Cubic MgZrRuRh from first principles

The starting structure is a calculated one from the Alexandria database (agm001313725).

How was it computed?
r2SCAN: meta-GGA DFT (our DFT code), gave the structure
HSE06: hybrid DFT (our DFT code), relaxed for itself

Computing times, on virtual CPUs of a shared AMD EPYC server
Method | k-points | One run
r2SCAN (our DFT code) | 10×10×10 | 23 s on 1 CPU
r2SCAN-L (VASP) | 10×10×10 | not given
rSCAN (GPAW) | 10×10×10 | not given
HSE06 (our DFT code) | 8×8×8 | 34 s on 4 CPUs
HSEsol (our DFT code) | 8×8×8 | 37 s on 4 CPUs
One run is the wall time to compute the 4-atom cell from scratch, at fixed geometry with those k-points, plus any analysis of its bands, orbitals and charges, which differs between methods.

The plasma energy is the unscreened one, from the bands' slopes on the Fermi surface, which was sampled on a fine grid of its own, and not on the k-mesh. It is not the plasmon's energy, which is shifted by transitions between bands. Among metals that have been measured, Drude fits to optical data mostly come within 10% of such values for simple and noble metals. They are up to about 40% lower for transition metals and their compounds, and lower still for strongly correlated ones. The resistivity is only the part that phonons cause in a perfect, ordered crystal, by the Boltzmann equation with harmonic phonons and no thermal expansion. ABINIT's is scaled to our DFT code's PBEsol plasma energy. In tests, half of 74 compounds measured 1.1 to 2 times r2SCAN's value, or 1.2 to 2.1 times PBEsol's, in part from their defects. A quarter measured more, carbides often several times as much, and a few about a third less than was computed. HSE06 tends to make a metal's bands too wide and its moments too large, so a GGA is often nearer to measurement.

Where are the atoms?
The crystal is cubic (F-43m). Its primitive cell in extended XYZ format, in Å:
4
Lattice="0 3.1781 3.1781 3.1781 0 3.1781 3.1781 3.1781 0" pbc="T T T"
Mg 0 0 0
Zr 3.178 3.178 3.178
Ru 4.767 4.767 4.767
Rh 1.589 1.589 1.589

What is known of its stability?
At 0 K, r2SCAN finds no imaginary vibration in a supercell of 256 atoms.

What does the calculation predict?
Property | Method and value
Formation energy (eV/atom) | r2SCAN gives −0.604, HSE06 gives −0.739
Volume per atom (Å³) | r2SCAN gives 16.05, HSE06 gives 15.91
Resistivity from phonons at 300 K (mean over directions), in μΩ cm | r2SCAN gives 10.0
Drude plasma energy (mean over directions), in eV | r2SCAN gives 5.57

It has no band gap in r2SCAN. It has none in HSE06 or HSEsol either.